Crystal record: TiCo2Al5 (I4/mmm)

The starting structure is a calculated one from the Alexandria database (agm002252028).

Method
We optimised the atoms and lattice with plane-wave r2SCAN in our DFT code, keeping the symmetry. For comparison we relaxed it with the hybrid HSE06 (our DFT code) and PBEsol (our DFT code).

Computing times, on virtual CPUs of a shared AMD EPYC server
Method | k-points | One run
r2SCAN (our DFT code) | 9×9×9 | 45 s on 1 CPU
r2SCAN (VASP) | 9×9×9 | not given
PBEsol (our DFT code) | 9×9×9 | 35 s on 1 CPU
r2SCAN+rVV10 (our DFT code) | 9×9×9 | 1.7 min on 1 CPU
HSE06 (our DFT code) | 7×7×7 | 56 s on 4 CPUs
HSE12 (our DFT code) | 7×7×7 | 44 s on 4 CPUs
RPA@r2SCAN (VASP) | n/a | not given
One run is the wall time to compute the 8-atom cell from scratch, at fixed geometry with those k-points, plus any analysis of its bands, orbitals and charges, which differs between methods. The RPA's time for a cell covers about twenty starts of its program, on the primitive cell and several k-meshes, which count as one run.

The properties listed below are for a state with no moment on Co. HSE06 tends to make a metal's bands too wide and its moments too large, so a GGA is often nearer to measurement. The density of states is a broadened average over interpolated bands, and can be 20% or more from the value at the Fermi level itself.

Properties
Property | Method and value
Formation energy (eV/atom) | r2SCAN gives −0.482, HSE06 gives −0.440, PBEsol gives −0.508
Volume per atom (Å³) | r2SCAN gives 13.51, HSE06 gives 13.46, PBEsol gives 13.47
Bulk modulus (GPa) | r2SCAN gives 141, HSE06 gives 142, PBEsol gives 136
Density of states at E_F (states/eV per atom) | r2SCAN gives 0.45, HSE06 gives 0.26, PBEsol gives 0.52
Shear modulus (GPa) | r2SCAN gives 104, HSE06 gives 106, PBEsol gives 96
Debye temperature from elasticity (K) | r2SCAN gives 655, HSE06 gives 661, PBEsol gives 630

It has no band gap in r2SCAN, and the states at the Fermi level are mainly Co d and Ti d. It has none in HSE06 or HSE12 either. The force field EAM disagrees on the shear modulus, giving 37 GPa.

Stability
At 0 K, PBEsol finds no imaginary vibration at the zone centre. The RPA's numerical error is about 5 meV per atom in a crystal with a clear gap and 15 in one without, or at times three times that, so it doesn't resolve smaller differences. Its formation energies count from magnetic elements whose own energies can be 0.1 to 0.2 eV per atom off. In RPA@r2SCAN (VASP), at the r2SCAN geometry, this crystal's formation energy from the elements is −0.448 eV/atom.

Structure
data_TiCo2Al5
_symmetry_space_group_name_H-M 'I4/mmm'
_symmetry_Int_Tables_number 139
_cell_length_a 3.88
_cell_length_b 3.88
_cell_length_c 14.359
_cell_angle_alpha 90
_cell_angle_beta 90
_cell_angle_gamma 90
loop_
_atom_site_label
_atom_site_fract_x
_atom_site_fract_y
_atom_site_fract_z
Al1 0 0 0.5
Al2 0 0.5 0.1466
Ti1 0 0 0
Co1 0 0 0.2427